BiSbI (Cm)

This crystal was modelled from BiAsCl (Cm; itself made from BiS2 by substitution) by replacing As by Sb, then replacing Cl by I.

How was it computed?
We optimised the atoms and lattice with plane-wave PBE+D3(BJ) in our DFT code, keeping the symmetry. We then ran the hybrid HSE06@PBE (GPAW) on the result. For comparison we relaxed it with the machine-learned potential PET-OMAD-S+D3(BJ).

Computing times, on virtual CPUs of a shared Intel Xeon (Granite Rapids) server
Method | k-points | One run
PBE+D3(BJ) (our DFT code) | 6×6×6 | 4.2 min on 4 CPUs
r2SCAN+D3(BJ) (VASP) | 6×6×6 | not given
HSE06@PBE (GPAW) | 3×3×3 | not given
PET-OMAD-S+D3(BJ) | n/a | under 1 s on 1 CPU
One run is the wall time to compute the 12-atom cell from scratch, at fixed geometry with those k-points, plus any analysis of its bands, orbitals and charges, which differs between methods.

The HSE06@PBE k-mesh misses a band edge, which was reached by a step of 0.12 eV along the PBE+D3(BJ) bands. Spin-orbit coupling is left out of the properties listed below, though the crystal holds Bi and I. The formation energy's elemental references include the I2 molecule.

What does the calculation predict?
Band gap (eV): PBE+D3(BJ) gives 0.11, HSE06@PBE gives 0.29
Formation energy (eV/atom): PBE+D3(BJ) gives −0.251, PET-OMAD-S+D3(BJ) gives −0.288
Volume per atom (Å³): PBE+D3(BJ) gives 34.62, PET-OMAD-S+D3(BJ) gives 31.27

What is known of its stability?
At 0 K, PBE+D3(BJ) finds it unstable against strain.

Where are the atoms?
The crystal is monoclinic, Cm (No. 8), with a = 19.684 Å, b = 4.276 Å, c = 13.049 Å, β = 130.8°. Its sites are I 2a (0.3496, 0, 0.6662), 2a (0.9303, 0, 0.9749), 2a (0.2179, 0, 0.8251), 2a (0.6468, 0, 0.3188); Sb 2a (0.7819, 0, 0.1585), 2a (0.0250, 0, 0.4170), 2a (0.1050, 0, 0.0586), 2a (0.9736, 0, 0.5775); Bi 2a (0.3327, 0, 0.4207), 2a (0.3770, 0, 0.1315), 2a (0.5922, 0, 0.8862), 2a (0.6679, 0, 0.5650).